Tetragonal Ni7Ge2Si from first principles

The starting structure is a calculated one from the Alexandria database (agm005868528).

We optimised the atoms and lattice with plane-wave r2SCAN in our DFT code, keeping the symmetry. We then ran the hybrid HSE06 (our DFT code) on the result. For comparison we relaxed it with PBEsol (our DFT code) and the machine-learned potential PET-OMat-S.

Computing times, on virtual CPUs of a shared AMD EPYC server
Method | k-points | One run
r2SCAN (our DFT code) | 9×9×9 | 73 s on 1 CPU
r2SCAN (VASP) | 9×9×9 | not given
PBEsol (our DFT code) | 9×9×9 | 50 s on 1 CPU
r2SCAN+rVV10 (our DFT code) | 9×9×9 | 44 s on 1 CPU
HSE06 (our DFT code) | 9×9×9 | 41 s on 16 CPUs
HISS (our DFT code) | 9×9×9 | 42 s on 16 CPUs
PET-OMat-S | n/a | under 1 s on 1 CPU
One run is the wall time to compute the 10-atom cell from scratch, at fixed geometry with those k-points, plus any analysis of its bands, orbitals and charges, which differs between methods.

The properties listed below are for a state with no moment on Ni. HSE06 tends to make a metal's bands too wide and its moments too large, so a GGA is often nearer to measurement. The density of states is a broadened average over interpolated bands, and can be 20% or more from the value at the Fermi level itself.

The crystal is tetragonal, I4/mmm (No. 139), with a = 3.625 Å, c = 18.327 Å. Its sites are Si 2b (0, 0, 1/2); Ni 2a (0, 0, 0), 4d (0, 1/2, 1/4), 8g (0, 1/2, 0.0873); Ge 4e (0, 0, 0.1691).

Property | r2SCAN | HSE06 | PBEsol | PET-OMat-S
Formation energy (eV/atom) | −0.252 | n/a | −0.319 | −0.277
Volume per atom (Å³) | 12.04 | n/a | 11.96 | 12.36
Bulk modulus (GPa) | n/a | n/a | 190 | 169
Density of states at E_F (states/eV per atom) | 0.44 | 0.30 | 0.46 | n/a
Shear modulus (GPa) | n/a | n/a | 66 | 64
Debye temperature from elasticity (K) | n/a | n/a | 418 | 411
Highest phonon at Γ (cm⁻¹) | n/a | n/a | 337 | 322

It has no band gap in r2SCAN, and the states at the Fermi level are mainly Ni d. It has none in HSE06 or HISS either.

At 0 K, PBEsol finds no imaginary vibration at the zone centre, though PET-OMat-S finds a vibration that is very soft or unstable.